Relaxed structures: NaAuTe

In NaAuTe, every Na atom was replaced by Li, K or Rb. Each began in the structure of NaAuTe, and the atoms and the lattice relaxed within its symmetry.

NaAuTe (P63mc), relaxed in PBEsol+D3(BJ) (Quantum ESPRESSO) (doubtful: it relaxed to a cell whose proportions differ from the given one's by over 8%):
{"group": "P6_3mc", "cell": {"a": 4.615, "c": 7.292}, "sites": [["Au", "2b", "1/3", "2/3", 0.1868], ["Na", "2a", 0, 0, 0.0016], ["Te", "2b", "1/3", "2/3", 0.785]]}

NaAuTe (P63mc), relaxed in HSE12s (VASP):
{"group": "P6_3mc", "cell": {"a": 4.651, "c": 8.591}, "sites": [["Au", "2b", "1/3", "2/3", 0.2334], ["Na", "2a", 0, 0, 0.4936], ["Te", "2b", "1/3", "2/3", 0.7464]]}

LiAuTe (P63mc), relaxed in PBEsol+D3(BJ) (Quantum ESPRESSO):
{"group": "P6_3mc", "cell": {"a": 4.447, "c": 7.31}, "sites": [["Au", "2b", "1/3", "2/3", 0.1595], ["Li", "2a", 0, 0, 0.0266], ["Te", "2b", "1/3", "2/3", 0.7873]]}

LiAuTe (P63mc), relaxed in mBEEF (VASP):
{"group": "P6_3mc", "cell": {"a": 4.472, "c": 7.446}, "sites": [["Au", "2b", "1/3", "2/3", 0.1366], ["Li", "2a", 0, 0, 0.0651], ["Te", "2b", "1/3", "2/3", 0.7718]]}

LiAuTe (P63mc), relaxed in HSE12s (VASP):
{"group": "P6_3mc", "cell": {"a": 4.524, "c": 7.494}, "sites": [["Au", "2b", "1/3", "2/3", 0.1555], ["Li", "2a", 0, 0, 0.0314], ["Te", "2b", "1/3", "2/3", 0.7865]]}

LiAuTe (P63mc), relaxed in HSE06 (VASP):
{"group": "P6_3mc", "cell": {"a": 4.525, "c": 7.499}, "sites": [["Au", "2b", "1/3", "2/3", 0.1554], ["Li", "2a", 0, 0, 0.0315], ["Te", "2b", "1/3", "2/3", 0.7865]]}

KAuTe (P63/mmc), relaxed in PBEsol (VASP):
{"group": "P6_3/mmc", "cell": {"a": 4.666, "c": 9.77}, "sites": [["Au", "2d", "1/3", "2/3", 0.75], ["K", "2a", 0, 0, 0], ["Te", "2c", "1/3", "2/3", 0.25]]}

KAuTe (P63/mmc), relaxed in PBEsol+D3(BJ) (Quantum ESPRESSO):
{"group": "P6_3/mmc", "cell": {"a": 4.652, "c": 9.034}, "sites": [["Au", "2d", "1/3", "2/3", 0.75], ["K", "2a", 0, 0, 0], ["Te", "2c", "1/3", "2/3", 0.25]]}

KAuTe (P63/mmc), relaxed in mBEEF (VASP):
{"group": "P6_3/mmc", "cell": {"a": 4.656, "c": 10.108}, "sites": [["Au", "2d", "1/3", "2/3", 0.75], ["K", "2a", 0, 0, 0], ["Te", "2c", "1/3", "2/3", 0.25]]}

KAuTe (P63/mmc), relaxed in HSE12s (VASP):
{"group": "P6_3/mmc", "cell": {"a": 4.692, "c": 9.935}, "sites": [["Au", "2d", "1/3", "2/3", 0.75], ["K", "2a", 0, 0, 0], ["Te", "2c", "1/3", "2/3", 0.25]]}

KAuTe (P63/mmc), relaxed in HSE06 (VASP):
{"group": "P6_3/mmc", "cell": {"a": 4.695, "c": 9.962}, "sites": [["Au", "2d", "1/3", "2/3", 0.75], ["K", "2a", 0, 0, 0], ["Te", "2c", "1/3", "2/3", 0.25]]}

RbAuTe (P63/mmc), relaxed in PBEsol (VASP):
{"group": "P6_3/mmc", "cell": {"a": 4.684, "c": 10.389}, "sites": [["Au", "2d", "1/3", "2/3", 0.75], ["Rb", "2a", 0, 0, 0], ["Te", "2c", "1/3", "2/3", 0.25]]}

RbAuTe (P63/mmc), relaxed in PBEsol+D3(BJ) (Quantum ESPRESSO):
{"group": "P6_3/mmc", "cell": {"a": 4.666, "c": 9.764}, "sites": [["Au", "2d", "1/3", "2/3", 0.75], ["Rb", "2a", 0, 0, 0], ["Te", "2c", "1/3", "2/3", 0.25]]}

RbAuTe (P63/mmc), relaxed in mBEEF (VASP):
{"group": "P6_3/mmc", "cell": {"a": 4.683, "c": 10.794}, "sites": [["Au", "2d", "1/3", "2/3", 0.75], ["Rb", "2a", 0, 0, 0], ["Te", "2c", "1/3", "2/3", 0.25]]}

RbAuTe (P63/mmc), relaxed in HSE12s (VASP):
{"group": "P6_3/mmc", "cell": {"a": 4.715, "c": 10.56}, "sites": [["Au", "2d", "1/3", "2/3", 0.75], ["Rb", "2a", 0, 0, 0], ["Te", "2c", "1/3", "2/3", 0.25]]}

RbAuTe (P63/mmc), relaxed in HSE06 (VASP):
{"group": "P6_3/mmc", "cell": {"a": 4.718, "c": 10.59}, "sites": [["Au", "2d", "1/3", "2/3", 0.75], ["Rb", "2a", 0, 0, 0], ["Te", "2c", "1/3", "2/3", 0.25]]}
